Relaxed structures: Ca2ScPd4Ge3

One point defect at a time was put into Ca2ScPd4Ge3: Ge-on-Pd antisite (site 1 of 3); N interstitial. The perfect cell has 30 atoms. Its lattice was held, and the atoms relaxed.

Ca2ScPd4Ge3 (P-4m2), relaxed in r2SCAN:
{"group": "P-4m2", "cell": {"a": 4.2, "c": 10.929}, "sites": [["Ca", "2g", 0, 0.5, 0.7337], ["Ge", "1b", 0.5, 0.5, 0], ["Ge", "2g", 0, 0.5, 0.373], ["Pd", "1c", 0.5, 0.5, 0.5], ["Pd", "1d", 0, 0, 0.5], ["Pd", "2g", 0, 0.5, 0.1498], ["Sc", "1a", 0, 0, 0]]}

Ca2ScPd4Ge3 (P-4m2), relaxed in PBEsol:
{"group": "P-4m2", "cell": {"a": 4.153, "c": 10.924}, "sites": [["Ca", "2g", 0, 0.5, 0.7346], ["Ge", "1b", 0.5, 0.5, 0], ["Ge", "2g", 0, 0.5, 0.3719], ["Pd", "1c", 0.5, 0.5, 0.5], ["Pd", "1d", 0, 0, 0.5], ["Pd", "2g", 0, 0.5, 0.1495], ["Sc", "1a", 0, 0, 0]]}

A neutral Ge-on-Pd antisite (site 1 of 3) in Ca2ScPd4Ge3 (P-4m2), 30-atom cell, relaxed in r2SCAN:
{"group": "C222", "cell": {"a": 5.94, "b": 17.82, "c": 10.929}, "sites": [["Ca", "4k", 0.25, 0.25, 0.733], ["Ca", "8l", 0.2489, 0.4174, 0.2664], ["Ge", "2b", 0, 0.5, 0], ["Ge", "2c", 0, 0.5, 0.5], ["Ge", "4g", 0, 0.1662, 0], ["Ge", "4k", 0.25, 0.25, 0.3729], ["Ge", "8l", 0.2465, 0.0851, 0.6315], ["Pd", "2d", 0, 0, 0.5], ["Pd", "4h", 0, 0.166, 0.5], ["Pd", "4h", 0, 0.3314, 0.5], ["Pd", "4k", 0.25, 0.25, 0.1496], ["Pd", "8l", 0.2477, 0.4169, 0.8533], ["Sc", "2a", 0, 0, 0], ["Sc", "4g", 0, 0.3324, 0]]}

A neutral Ge-on-Pd antisite (site 1 of 3) in Ca2ScPd4Ge3 (P-4m2), 30-atom cell, relaxed in PBEsol:
{"group": "C222", "cell": {"a": 5.874, "b": 17.621, "c": 10.924}, "sites": [["Ca", "4k", 0.25, 0.25, 0.7342], ["Ca", "8l", 0.2482, 0.4174, 0.2657], ["Ge", "2b", 0, 0.5, 0], ["Ge", "2c", 0, 0.5, 0.5], ["Ge", "4g", 0, 0.1664, 0], ["Ge", "4k", 0.25, 0.25, 0.3715], ["Ge", "8l", 0.245, 0.0856, 0.6326], ["Pd", "2d", 0, 0, 0.5], ["Pd", "4h", 0, 0.1661, 0.5], ["Pd", "4h", 0, 0.3316, 0.5], ["Pd", "4k", 0.25, 0.25, 0.1491], ["Pd", "8l", 0.248, 0.417, 0.8535], ["Sc", "2a", 0, 0, 0], ["Sc", "4g", 0, 0.3325, 0]]}

A neutral N interstitial in Ca2ScPd4Ge3 (P-4m2), 30-atom cell, relaxed in r2SCAN:
31
Lattice="4.2002 4.2002 0 -8.4003 4.2002 0 0 0 10.929" pbc="T T T"
Sc -4.49 4.299 0.045
Ge -2.065 2.286 0.093
Sc -7.982 4.393 0.094
Sc 0.036 4.386 0.069
N -6.187 5.102 0.966
Pd 2.249 4.348 1.606
Pd -2.177 4.506 1.582
Pd -2.163 7.274 1.912
Ca -4.661 6.087 2.812
Ca 0.067 2.115 2.869
Ca -3.969 2.085 3.011
Ge -2.034 4.205 4.01
Ge 2.125 4.197 4.041
Ge -6.397 4.037 4.222
Pd -2.042 2.118 5.431
Pd 2.053 2.06 5.405
Pd -4.176 4.173 5.399
Pd 0.045 4.162 5.458
Pd 4.13 4.217 5.516
Pd -2.064 6.172 5.525
Ge -4.132 2.085 6.808
Ge -4.232 6.276 6.776
Ge 0.019 2.111 6.925
Ca -6.273 4.18 7.881
Ca -2.096 4.19 8.036
Ca 2.127 4.257 8.024
Pd -4.229 6.39 9.216
Pd -4.128 2.17 9.262
Pd 0.027 2.231 9.377
Ge -2.137 6.189 10.534
Ge 2.208 2.516 10.744

A neutral N interstitial in Ca2ScPd4Ge3 (P-4m2), 30-atom cell, relaxed in PBEsol:
31
Lattice="4.1533 4.1533 0 -8.3066 4.1533 0 0 0 10.9238" pbc="T T T"
Ge -2.044 2.267 0.084
Sc -7.925 4.345 0.083
Sc -4.444 4.253 0.058
Sc 0.041 4.342 0.075
N -6.144 5.032 1.003
Pd 2.227 4.3 1.604
Pd -2.148 4.456 1.578
Pd -2.138 7.203 1.887
Ca 0.088 2.084 2.84
Ca -4.597 6.012 2.815
Ca -3.917 2.068 2.996
Ge -2.002 4.168 3.995
Ge 2.109 4.153 4.03
Ge -6.322 3.979 4.19
Pd -2.015 2.098 5.428
Pd -4.125 4.122 5.397
Pd 0.05 4.123 5.447
Pd -6.274 6.183 5.392
Pd 4.092 4.166 5.513
Pd -2.046 6.106 5.54
Ge -4.08 2.063 6.823
Ge -4.197 6.201 6.792
Ge 0.025 2.095 6.924
Ca -6.21 4.128 7.898
Ca -2.066 4.147 8.038
Ca 2.104 4.215 8.021
Pd -4.193 6.311 9.218
Pd -4.078 2.153 9.265
Pd 0.019 2.213 9.367
Ge -2.117 6.109 10.532
Ge 2.17 2.484 10.741
